Relaxed structures: LaAgTa2O7

A uniaxial stress strained LaAgTa2O7 along [110]. Positive strain is tensile. Indices refer to the conventional cell of the ordered crystal (I-4m2). The atoms and the rest of the lattice relaxed, so that the only stress is the imposed one.

LaAgTa2O7 (I-4m2), -1% uniaxial strain along [110], relaxed in PBEsol:
{"group": "F222", "cell": {"a": 5.432, "b": 5.504, "c": 21.276}, "sites": [["Ag", "4c", 0.25, 0.25, 0.25], ["La", "4a", 0, 0, 0], ["O", "4b", 0, 0, 0.5], ["O", "8g", 0, 0, 0.3097], ["O", "8h", 0.25, 0.25, 0.086], ["O", "8h", 0.25, 0.25, 0.5849], ["Ta", "8g", 0, 0, 0.3943]]}

LaAgTa2O7 (I-4m2), -2% uniaxial strain along [110], relaxed in PBEsol:
{"group": "F222", "cell": {"a": 5.377, "b": 5.52, "c": 21.376}, "sites": [["Ag", "4c", 0.25, 0.25, 0.25], ["La", "4a", 0, 0, 0], ["O", "4b", 0, 0, 0.5], ["O", "8g", 0, 0, 0.3099], ["O", "8h", 0.25, 0.25, 0.0859], ["O", "8h", 0.25, 0.25, 0.5849], ["Ta", "8g", 0, 0, 0.3941]]}

LaAgTa2O7 (I-4m2), -3% uniaxial strain along [110], relaxed in PBEsol:
{"group": "F222", "cell": {"a": 5.322, "b": 5.536, "c": 21.472}, "sites": [["Ag", "4c", 0.25, 0.25, 0.25], ["La", "4a", 0, 0, 0], ["O", "4b", 0, 0, 0.5], ["O", "8g", 0, 0, 0.31], ["O", "8h", 0.25, 0.25, 0.0859], ["O", "8h", 0.25, 0.25, 0.5848], ["Ta", "8g", 0, 0, 0.3938]]}

LaAgTa2O7 (I-4m2), -3% uniaxial strain along [110], other dimensions held, relaxed in PBEsol:
{"group": "F222", "cell": {"a": 5.322, "b": 5.487, "c": 21.184}, "sites": [["Ag", "4c", 0.25, 0.25, 0.25], ["La", "4a", 0, 0, 0], ["O", "4b", 0, 0, 0.5], ["O", "8g", 0, 0, 0.3079], ["O", "8h", 0.25, 0.25, 0.0864], ["O", "8h", 0.25, 0.25, 0.5856], ["Ta", "8g", 0, 0, 0.3927]]}
